Computed properties of W4PtS10 (C2/m)

This crystal was built from Sn4PtS10 (C2/m; itself made from SnS2 by substitution) by replacing Sn by W.

Method
VASP relaxed the cell in r2SCAN+rVV10, with PBE PAW potentials (S, W_sv, Pt), a 450 eV cutoff, Gaussian smearing of 0.1 eV.

Computing times, on virtual CPUs of a shared Intel Xeon server
Method | k-points | One run
r2SCAN+rVV10 (VASP) | 8×5×8 | 5.8 min on 16 CPUs
mTASK (VASP) | 8×5×8 | 4.4 min on 16 CPUs
One run is the wall time to compute the 15-atom cell from scratch, at fixed geometry with those k-points, plus any analysis of its bands, orbitals and charges, which differs between methods.

The formation energy's elemental references include the S8 molecule. The density of states is a broadened average over interpolated bands, and can be 20% or more from the value at the Fermi level itself.

Properties
Formation energy (eV/atom): r2SCAN+rVV10 gives −0.724
Volume per atom (Å³): r2SCAN+rVV10 gives 18.88
Density of states within 0.4 eV of E_F (states/eV per atom): r2SCAN+rVV10 gives 0.25

It has no band gap in r2SCAN+rVV10, and the states at the Fermi level are mainly W d and S p.

Structure
{"space_group": "C2/m (No. 12)", "abc_angstrom": [29.011, 3.295, 5.926], "angles": [90, 90.34, 90], "sites": [["S", "4i", 0.1703, 0, 0.2799], ["S", "4i", 0.3672, 0, 0.2895], ["S", "4i", 0.7664, 0, 0.2195], ["S", "4i", 0.0365, 0, 0.7758], ["S", "4i", 0.5699, 0, 0.2113], ["W", "4i", 0.887, 0, 0.0162], ["W", "4i", 0.6906, 0, 0.0059], ["Pt", "2b", 0, 0.5, 0]]}